Crystal record: In2Ga3N2As3 (Imm2)

This crystal was built from In2Ga3P2As3 (Imm2; itself made from GaAs by substitution) by replacing P by N.

How was it computed?
Structure relaxed by PBE in the program VASP. Relaxed separately: the machine-learned potential PET-OMAD-S.

Computing times, on virtual CPUs of a shared server
Method | k-points | One run
PBE (VASP) | 6×6×6 | 5.8 min on 1 CPU
PET-OMAD-S | n/a | under 1 s on 1 CPU
One run is the wall time to compute the 10-atom cell from scratch, at fixed geometry with those k-points, plus any analysis of its bands, orbitals and charges, which differs between methods.

Where are the atoms?
data_In2Ga3N2As3
_symmetry_space_group_name_H-M 'Imm2'
_symmetry_Int_Tables_number 44
_cell_length_a 3.88
_cell_length_b 3.885
_cell_length_c 26.901
_cell_angle_alpha 90
_cell_angle_beta 90
_cell_angle_gamma 90
loop_
_atom_site_label
_atom_site_fract_x
_atom_site_fract_y
_atom_site_fract_z
N1 0.5 0 0.0393
N2 0.5 0 0.4572
Ga1 0 0 0.4224
Ga2 0 0 0.8122
Ga3 0 0 0.5743
As1 0 0.5 0.3672
As2 0.5 0 0.2574
As3 0 0.5 0.1291
In1 0 0 0.9982
In2 0 0 0.1927

What does the calculation predict?
Property | Method and value
Formation energy (eV/atom) | PBE gives −0.044, PET-OMAD-S gives −0.086
Volume per atom (Å³) | PBE gives 20.28, PET-OMAD-S gives 19.41
Bulk modulus (GPa) | PET-OMAD-S gives 86

It has no band gap in PBE.

What is known of its stability?
At 0 K, PET-OMAD-S finds no imaginary vibration in a supercell of 40 atoms.